Relaxed structures from a DFT study of Fe on Al's site in AlAs (F-43m); neutral

They can include metastable forms, forms that only their symmetry keeps from distorting, and reference structures, such as a clean host or a free molecule. Many lattices were held, and may come from another functional.

A supercell with the defect (31 Al, 32 As and 1 Fe atoms, net moment 5 μB), relaxed in r2SCAN:
64
Lattice="0 11.3537 0 -11.3537 0 0 0 0 11.3537" pbc="T T T"
Al -5.676 0 0
Fe 0 0.001 -0.001
Al -8.518 2.836 0
Al -2.835 2.836 -0.001
Al -5.676 5.677 0
Al 0 5.677 0
Al -8.518 8.519 -0.001
Al -2.835 8.519 0
As -9.946 1.408 1.409
As -4.257 1.418 1.419
As -7.097 4.257 1.42
As -1.419 4.256 1.419
As -9.936 7.096 1.419
As -4.258 7.096 1.42
As -7.097 9.935 1.419
As -1.409 9.945 1.409
Al -8.518 0.001 2.835
Al -2.835 0 2.835
Al -5.676 2.838 2.837
Al 0.001 2.836 2.835
Al -8.516 5.678 2.837
Al -2.837 5.677 2.837
Al -5.677 8.516 2.837
Al 0 8.519 2.835
As -7.097 1.419 4.258
As -1.419 1.418 4.257
As -9.935 4.257 4.258
As -4.258 4.257 4.258
As -7.097 7.096 4.258
As -1.42 7.096 4.258
As -9.936 9.935 4.257
As -4.257 9.934 4.257
Al -5.676 0 5.676
Al 0 0 5.676
Al -8.515 2.838 5.677
Al -2.837 2.838 5.676
Al -5.676 5.677 5.676
Al 0 5.677 5.676
Al -8.516 8.516 5.676
Al -2.837 8.516 5.677
As -9.936 1.418 7.097
As -4.258 1.419 7.097
As -7.097 4.257 7.097
As -1.42 4.257 7.097
As -9.935 7.096 7.097
As -4.258 7.096 7.097
As -7.097 9.934 7.097
As -1.419 9.935 7.097
Al -8.518 0 8.518
Al -2.835 0.001 8.518
Al -5.677 2.838 8.515
Al 0 2.836 8.518
Al -8.516 5.677 8.516
Al -2.837 5.678 8.515
Al -5.676 8.516 8.516
Al 0.001 8.519 8.518
As -7.097 1.418 9.936
As -1.409 1.408 9.946
As -9.936 4.256 9.936
As -4.258 4.257 9.935
As -7.097 7.096 9.935
As -1.419 7.096 9.936
As -9.946 9.945 9.946
As -4.257 9.935 9.936

A supercell with the defect (107 Al, 108 As and 1 Fe atoms, net moment 5 μB), relaxed in r2SCAN:
216
Lattice="0 17.0306 0 -17.0306 0 0 0 0 17.0306" pbc="T T T"
Al -11.354 0 0
Al -5.677 0 0
Fe 0.001 0.001 -0.001
Al -14.195 2.835 0.001
Al -8.515 2.838 0
Al -2.835 2.835 0
Al -11.354 5.677 -0.001
Al -5.676 5.677 0.001
Al 0 5.677 0
Al -14.192 8.515 0
Al -8.515 8.516 0
Al -2.838 8.515 0
Al -11.354 11.354 0.001
Al -5.676 11.354 -0.001
Al 0 11.354 0
Al -14.195 14.195 0
Al -8.515 14.193 0
Al -2.835 14.196 0.001
As -15.622 1.408 1.409
As -9.935 1.419 1.419
As -4.257 1.418 1.419
As -12.773 4.257 1.419
As -7.096 4.257 1.42
As -1.419 4.257 1.419
As -15.612 7.096 1.419
As -9.935 7.096 1.419
As -4.257 7.096 1.419
As -12.774 9.935 1.42
As -7.096 9.935 1.419
As -1.419 9.934 1.419
As -15.612 12.774 1.419
As -9.935 12.773 1.419
As -4.257 12.774 1.419
As -12.774 15.612 1.419
As -7.096 15.611 1.419
As -1.406 15.624 1.406
Al -14.195 0 2.835
Al -8.515 0 2.838
Al -2.835 -0.001 2.835
Al -11.354 2.838 2.838
Al -5.676 2.838 2.838
Al 0 2.835 2.835
Al -14.192 5.676 2.838
Al -8.515 5.677 2.838
Al -2.838 5.676 2.838
Al -11.354 8.515 2.838
Al -5.677 8.516 2.838
Al 0 8.515 2.838
Al -14.193 11.355 2.838
Al -8.515 11.354 2.838
Al -2.838 11.355 2.838
Al -11.354 14.193 2.838
Al -5.676 14.193 2.838
Al -0.001 14.196 2.835
As -12.774 1.419 4.257
As -7.096 1.419 4.257
As -1.419 1.418 4.257
As -15.612 4.257 4.257
As -9.935 4.257 4.258
As -4.257 4.257 4.257
As -12.773 7.096 4.258
As -7.096 7.096 4.258
As -1.419 7.096 4.257
As -15.611 9.935 4.257
As -9.935 9.935 4.258
As -4.257 9.935 4.257
As -12.774 12.773 4.257
As -7.096 12.773 4.257
As -1.419 12.774 4.257
As -15.612 15.612 4.257
As -9.935 15.611 4.257
As -4.257 15.612 4.257
Al -11.354 -0.001 5.676
Al -5.676 0.001 5.676
Al 0 0 5.677
Al -14.193 2.838 5.677
Al -8.515 2.839 5.676
Al -2.838 2.838 5.676
Al -11.354 5.677 5.677
Al -5.676 5.677 5.676
Al -0.001 5.677 5.676
Al -14.192 8.516 5.676
Al -8.515 8.515 5.677
Al -2.838 8.516 5.677
Al -11.354 11.354 5.676
Al -5.677 11.354 5.677
Al 0.001 11.354 5.676
Al -14.193 14.193 5.676
Al -8.515 14.192 5.677
Al -2.838 14.193 5.676
As -15.612 1.419 7.096
As -9.935 1.419 7.096
As -4.257 1.419 7.096
As -12.773 4.257 7.096
As -7.096 4.258 7.096
As -1.42 4.257 7.096
As -15.611 7.096 7.096
As -9.935 7.096 7.096
As -4.258 7.096 7.096
As -12.773 9.935 7.096
As -7.096 9.935 7.096
As -1.419 9.935 7.096
As -15.611 12.773 7.096
As -9.935 12.773 7.096
As -4.257 12.773 7.096
As -12.774 15.611 7.096
As -7.096 15.611 7.096
As -1.419 15.611 7.096
Al -14.192 0 8.515
Al -8.515 0 8.515
Al -2.838 0 8.515
Al -11.354 2.838 8.516
Al -5.676 2.839 8.515
Al 0 2.838 8.515
Al -14.192 5.677 8.516
Al -8.515 5.677 8.515
Al -2.838 5.677 8.515
Al -11.354 8.515 8.515
Al -5.677 8.515 8.515
Al 0 8.516 8.515
Al -14.192 11.354 8.515
Al -8.515 11.354 8.515
Al -2.838 11.354 8.515
Al -11.354 14.192 8.515
Al -5.677 14.192 8.515
Al 0 14.193 8.515
As -12.774 1.419 9.935
As -7.096 1.419 9.935
As -1.419 1.419 9.935
As -15.611 4.257 9.935
As -9.935 4.258 9.935
As -4.258 4.257 9.935
As -12.773 7.096 9.935
As -7.096 7.096 9.935
As -1.419 7.096 9.935
As -15.611 9.935 9.935
As -9.935 9.934 9.935
As -4.258 9.935 9.935
As -12.773 12.773 9.935
As -7.096 12.773 9.935
As -1.42 12.773 9.935
As -15.612 15.611 9.935
As -9.935 15.611 9.935
As -4.257 15.611 9.935
Al -11.354 0.001 11.354
Al -5.676 -0.001 11.354
Al 0 0 11.354
Al -14.193 2.838 11.355
Al -8.516 2.838 11.354
Al -2.838 2.838 11.354
Al -11.354 5.677 11.354
Al -5.677 5.677 11.354
Al 0.001 5.677 11.354
Al -14.192 8.515 11.354
Al -8.515 8.515 11.354
Al -2.838 8.515 11.354
Al -11.354 11.354 11.354
Al -5.676 11.354 11.354
Al -0.001 11.354 11.354
Al -14.192 14.193 11.354
Al -8.515 14.192 11.354
Al -2.838 14.193 11.354
As -15.612 1.418 12.774
As -9.935 1.419 12.774
As -4.257 1.419 12.774
As -12.774 4.257 12.774
As -7.096 4.257 12.773
As -1.419 4.257 12.773
As -15.611 7.096 12.774
As -9.935 7.096 12.773
As -4.258 7.096 12.773
As -12.773 9.935 12.773
As -7.096 9.934 12.773
As -1.42 9.935 12.774
As -15.612 12.773 12.774
As -9.935 12.773 12.773
As -4.257 12.773 12.774
As -12.773 15.612 12.773
As -7.096 15.611 12.774
As -1.419 15.612 12.774
Al -14.195 -0.001 14.195
Al -8.515 0 14.192
Al -2.835 0 14.195
Al -11.355 2.838 14.193
Al -5.677 2.838 14.193
Al -0.001 2.835 14.195
Al -14.193 5.676 14.193
Al -8.516 5.677 14.192
Al -2.838 5.676 14.192
Al -11.354 8.515 14.192
Al -5.676 8.516 14.192
Al 0 8.515 14.192
Al -14.193 11.354 14.193
Al -8.515 11.354 14.192
Al -2.838 11.355 14.193
Al -11.354 14.193 14.192
Al -5.676 14.193 14.193
Al 0 14.195 14.195
As -12.774 1.418 15.612
As -7.096 1.419 15.612
As -1.409 1.408 15.622
As -15.612 4.256 15.612
As -9.935 4.257 15.611
As -4.257 4.257 15.611
As -12.774 7.096 15.611
As -7.096 7.096 15.611
As -1.419 7.096 15.612
As -15.612 9.934 15.612
As -9.935 9.935 15.611
As -4.257 9.935 15.611
As -12.774 12.773 15.612
As -7.096 12.773 15.611
As -1.419 12.774 15.612
As -15.622 15.621 15.622
As -9.935 15.611 15.612
As -4.257 15.612 15.612

A supercell with the defect (31 Al, 32 As and 1 Fe atoms, net moment 5 μB), relaxed in HSE06 with r2SCAN's correction to the forces for the k-mesh:
64
Lattice="0 11.3524 0 -11.3524 0 0 0 0 11.3524" pbc="T T T"
Al -5.676 0 0
Fe 0 0 0
Al -8.514 2.838 -0.001
Al -2.837 2.838 0
Al -5.676 5.677 0
Al 0 5.677 0
Al -8.514 8.515 0
Al -2.837 8.515 -0.001
As -9.936 1.416 1.417
As -4.258 1.418 1.419
As -7.095 4.257 1.42
As -1.419 4.257 1.419
As -9.934 7.095 1.419
As -4.258 7.095 1.42
As -7.096 9.933 1.419
As -1.417 9.935 1.417
Al -8.514 0 2.837
Al -2.837 0.001 2.837
Al -5.676 2.838 2.837
Al 0 2.838 2.837
Al -8.514 5.677 2.837
Al -2.837 5.677 2.837
Al -5.676 8.515 2.837
Al 0.001 8.515 2.837
As -7.095 1.419 4.258
As -1.419 1.418 4.258
As -9.934 4.257 4.258
As -4.258 4.257 4.258
As -7.096 7.095 4.258
As -1.42 7.095 4.258
As -9.934 9.933 4.258
As -4.258 9.933 4.258
Al -5.676 0 5.676
Al 0 0 5.676
Al -8.514 2.838 5.676
Al -2.837 2.838 5.676
Al -5.676 5.677 5.676
Al 0 5.677 5.676
Al -8.514 8.515 5.676
Al -2.837 8.515 5.676
As -9.934 1.418 7.096
As -4.258 1.419 7.095
As -7.096 4.257 7.096
As -1.42 4.257 7.095
As -9.934 7.095 7.095
As -4.258 7.095 7.096
As -7.095 9.933 7.095
As -1.419 9.933 7.096
Al -8.514 0.001 8.514
Al -2.837 0 8.514
Al -5.676 2.838 8.514
Al 0.001 2.838 8.514
Al -8.514 5.677 8.514
Al -2.837 5.677 8.514
Al -5.676 8.515 8.514
Al 0 8.515 8.514
As -7.096 1.418 9.934
As -1.417 1.416 9.936
As -9.934 4.257 9.934
As -4.258 4.257 9.934
As -7.095 7.095 9.934
As -1.419 7.095 9.934
As -9.936 9.935 9.936
As -4.258 9.933 9.934

A supercell with the defect (31 Al, 32 As and 1 Fe atoms, net moment 5 μB), relaxed in PBEsol with r2SCAN's correction to the forces for the k-mesh:
64
Lattice="0 11.3638 0 -11.3638 0 0 0 0 11.3638" pbc="T T T"
Al -5.681 0 0
Fe 0 0 0
Al -8.531 2.833 0.004
Al -5.681 5.682 0
Al 0 5.682 0
Al -2.832 8.532 0.004
As -9.978 1.386 1.387
As -4.259 1.418 1.419
As -7.105 4.258 1.421
As -1.419 4.258 1.419
As -9.946 7.105 1.419
As -4.259 7.104 1.421
As -7.106 9.945 1.419
As -1.387 9.977 1.387
Al -8.531 0.005 2.832
Al -11.359 2.833 2.832
Al -5.68 2.84 2.839
Al -8.524 5.684 2.839
Al -2.839 5.681 2.839
Al -5.683 8.525 2.839
Al -0.004 8.532 2.832
Al -2.832 11.36 2.832
As -7.105 1.42 4.259
As -1.419 1.418 4.259
As -9.944 4.258 4.259
As -4.262 4.261 4.262
As -7.103 7.102 4.262
As -1.421 7.104 4.259
As -9.946 9.945 4.259
As -4.259 9.943 4.259
Al -5.681 0 5.681
Al 0 0 5.681
Al -8.524 2.84 5.683
Al -2.839 2.84 5.68
Al -5.681 5.682 5.681
Al 0 5.682 5.681
Al -8.524 8.525 5.68
Al -2.839 8.525 5.683
As -9.946 1.418 7.106
As -4.259 1.42 7.105
As -7.103 4.261 7.103
As -1.421 4.258 7.105
As -9.944 7.104 7.105
As -4.262 7.102 7.103
As -7.105 9.943 7.105
As -1.419 9.945 7.106
Al -2.832 0.005 8.531
Al -5.683 2.84 8.524
Al -0.004 2.833 8.531
Al -8.524 5.681 8.524
Al -2.839 5.684 8.524
Al -11.359 8.532 8.531
Al -5.68 8.525 8.524
Al -8.531 11.36 8.531
As -7.106 1.418 9.946
As -9.946 4.258 9.946
As -4.259 4.258 9.944
As -7.105 7.104 9.944
As -1.419 7.105 9.946
As -4.259 9.945 9.946
As -1.387 1.386 9.978
As -9.978 9.977 9.978
Al -2.832 2.833 11.359
Al -8.531 8.532 11.359
